Relaxed structures: Ti2Si3C5

Hydrostatic pressure was applied to Ti2Si3C5. The atoms and the lattice relaxed at each pressure.

Ti2Si3C5 (P3m1), at 5 GPa, relaxed in PBEsol:
{"group": "P3m1", "cell": {"a": 3.143, "c": 12.912}, "sites": [["C", "1a", 0, 0, 0.5466], ["C", "1a", 0, 0, 0.9489], ["C", "1b", "1/3", "2/3", 0.1643], ["C", "1b", "1/3", "2/3", 0.7363], ["C", "1c", "2/3", "1/3", 0.3548], ["Si", "1a", 0, 0, 0.4002], ["Si", "1b", "1/3", "2/3", 0.5931], ["Si", "1c", "2/3", "1/3", 0.2074], ["Ti", "1a", 0, 0, 0.7934], ["Ti", "1b", "1/3", "2/3", 0.005]]}

Ti2Si3C5 (P3m1), at 10 GPa, relaxed in PBEsol:
{"group": "P3m1", "cell": {"a": 3.12, "c": 12.815}, "sites": [["C", "1a", 0, 0, 0.5466], ["C", "1a", 0, 0, 0.9489], ["C", "1b", "1/3", "2/3", 0.1644], ["C", "1b", "1/3", "2/3", 0.7362], ["C", "1c", "2/3", "1/3", 0.3547], ["Si", "1a", 0, 0, 0.4001], ["Si", "1b", "1/3", "2/3", 0.593], ["Si", "1c", "2/3", "1/3", 0.2074], ["Ti", "1a", 0, 0, 0.7935], ["Ti", "1b", "1/3", "2/3", 0.0052]]}

Ti2Si3C5 (P3m1), at 20 GPa, relaxed in PBEsol:
{"group": "P3m1", "cell": {"a": 3.079, "c": 12.644}, "sites": [["C", "1a", 0, 0, 0.5466], ["C", "1a", 0, 0, 0.9489], ["C", "1b", "1/3", "2/3", 0.1647], ["C", "1b", "1/3", "2/3", 0.7361], ["C", "1c", "2/3", "1/3", 0.3547], ["Si", "1a", 0, 0, 0.3999], ["Si", "1b", "1/3", "2/3", 0.5927], ["Si", "1c", "2/3", "1/3", 0.2072], ["Ti", "1a", 0, 0, 0.7936], ["Ti", "1b", "1/3", "2/3", 0.0056]]}
